Pd2AuTl (P42/mmc)

This crystal was modelled from Pd2AuTl (Fm-3m) by rearranging the Au and Tl atoms into a pattern of space group P42/mmc.

How was it computed?
VASP relaxed the cell in r2SCAN, with PBE PAW potentials (Pd, Au, Tl_d), a 450 eV cutoff, Gaussian smearing of 0.1 eV. A copy was also relaxed with PBEsol (Quantum ESPRESSO) and the machine-learned potential PET-MAD-S 1.6.

Computing times, on virtual CPUs of a shared Intel Xeon server
Method | k-points | One run
r2SCAN (VASP) | 5×5×5 | not given
r2SCAN (GPAW) | 5×5×5 | 19 min on 8 CPUs
PBEsol (Quantum ESPRESSO) | 5×5×5 | not given
SCAN (VASP) | 5×5×5 | not given
PET-MAD-S 1.6 | n/a | under 1 s on 1 CPU
One run is the wall time to compute the 16-atom cell from scratch, at fixed geometry with those k-points, plus any analysis of its bands, orbitals and charges, which differs between methods.

The density of states is a broadened average over interpolated bands, and can be 20% or more from the value at the Fermi level itself.

Where are the atoms?
The crystal is tetragonal (P42/mmc). Its primitive cell in fractional coordinates:
a, b, c = 6.759, 6.759, 6.115 Å; α, β, γ = 90°, 90°, 90°
Pd 0.2484 0.2516 0.25
Pd 0.2484 0.7484 0.75
Pd 0.7516 0.2516 0.75
Pd 0.7516 0.7484 0.25
Pd 0.7516 0.7484 0.75
Pd 0.7516 0.2516 0.25
Pd 0.2484 0.7484 0.25
Pd 0.2484 0.2516 0.75
Au 0 0 0
Au 0 0.5 0.5
Au 0.5 0.5 0.5
Au 0 0.5 0
Tl 0.5 0 0.5
Tl 0.5 0.5 0
Tl 0.5 0 0
Tl 0 0 0.5

What is known of its stability?
At 0 K, PET-MAD-S 1.6 finds no imaginary vibration at the zone centre. In r2SCAN another ordering, of space group Fm-3m, lies 30 meV/atom lower.

What does the calculation predict?
Method | Formation energy (eV/atom) | Volume per atom (Å³) | Bulk modulus (GPa) | Density of states within 0.4 eV of E_F (states/eV per atom)
r2SCAN | −0.157 | 17.46 | n/a | 0.35
PBEsol | −0.149 | 16.87 | n/a | 0.37
PET-MAD-S 1.6 | −0.183 | 17.57 | 120 | n/a

It has no band gap in r2SCAN.